Relaxed structures: Al5P3As2

Films of Al5P3As2 with (11-20) faces were cut to different thicknesses. Each has the bulk's composition, and bare surfaces. Indices refer to the conventional cell of the ordered crystal (R3m). On the cubic axes of the simpler crystal in which P and As aren't told apart, (11-20) is of the type {110}. The in-plane lattice was held at the bulk's, and all atoms relaxed.

The (11-20) surface of Al5P3As2 (R3m), 4.0 Å film, relaxed in PBE:
20
Lattice="16.3134 0 0 -0.9592 6.7842 0 0 0 14.9779" pbc="T T F"
As 15.191 1.141 6.185
As 1.768 3.965 6.187
P 8.478 2.532 6.388
P 11.349 5.178 6.379
P 4.646 6.68 6.381
Al 13.091 0.431 7.228
Al -0.325 3.216 7.227
Al 6.403 1.908 7.267
Al 9.274 4.551 7.254
Al 2.579 6.015 7.259
Al 9.754 1.159 7.723
Al 3.059 2.623 7.719
Al 5.923 5.301 7.711
Al 12.611 3.823 7.75
Al -0.805 6.608 7.751
P 11.829 1.786 8.599
P 5.126 3.287 8.597
P 7.998 5.924 8.59
As 2.247 0.572 8.791
As 14.711 4.533 8.793

The (11-20) surface of Al5P3As2 (R3m), 5.9 Å film, relaxed in PBE:
30
Lattice="16.3134 0 0 -0.9592 6.7842 0 0 0 16.9558" pbc="T T F"
As 15.313 0.97 6.205
As 1.996 3.717 6.208
P 8.63 2.385 6.367
P 11.447 5.074 6.361
P 4.855 6.484 6.364
Al -0.321 3.229 6.832
Al 13.017 0.49 6.896
Al 6.416 1.892 6.919
Al 9.236 4.578 6.916
Al 2.628 5.979 6.857
Al 16.099 0.206 8.478
As 2.276 0.511 8.478
Al 9.426 1.509 8.478
P 11.82 1.813 8.478
Al 2.793 2.947 8.478
P 5.192 3.222 8.478
Al 12.222 4.206 8.478
As 14.706 4.538 8.478
Al 5.636 5.608 8.478
P 8.025 5.908 8.478
Al 6.416 1.892 10.037
Al 9.236 4.578 10.039
Al 13.017 0.49 10.06
Al -0.321 3.229 10.124
Al 2.628 5.979 10.099
P 8.63 2.385 10.589
P 11.447 5.074 10.595
P 4.855 6.484 10.592
As 1.996 3.717 10.748
As 15.313 0.97 10.751

The (11-20) surface of Al5P3As2 (R3m), 7.9 Å film, relaxed in PBE:
40
Lattice="16.3134 0 0 -0.9592 6.7842 0 0 0 18.9338" pbc="T T F"
As 1.994 3.722 6.149
As 15.309 0.968 6.152
P 8.632 2.387 6.378
P 11.44 5.074 6.373
P 4.872 6.481 6.371
Al -0.274 3.171 6.916
Al 2.676 5.924 6.948
Al 13.073 0.444 7.012
Al 6.459 1.852 7.045
Al 9.27 4.538 7.049
Al 16.19 0.12 8.308
Al 2.849 2.87 8.317
Al 9.487 1.447 8.381
Al 12.291 4.137 8.376
Al 5.684 5.547 8.393
As 2.332 0.461 8.519
P 11.862 1.767 8.535
P 5.22 3.184 8.531
As 14.751 4.485 8.517
P 8.058 5.871 8.552
As 15.231 1.093 10.416
P 8.538 2.478 10.382
As 1.852 3.853 10.415
P 11.382 5.159 10.399
P 4.741 6.576 10.403
Al 6.164 2.155 10.54
Al 12.771 0.745 10.558
Al 15.71 3.512 10.626
Al 9.008 4.839 10.553
Al 2.37 6.263 10.616
Al 9.75 1.146 11.884
Al 12.594 3.836 11.922
Al 5.98 5.244 11.888
Al 3.156 2.532 11.986
Al -0.753 6.563 12.018
P 11.919 1.682 12.56
P 5.352 3.089 12.563
P 8.152 5.779 12.556
As 2.474 0.329 12.785
As 14.83 4.361 12.781
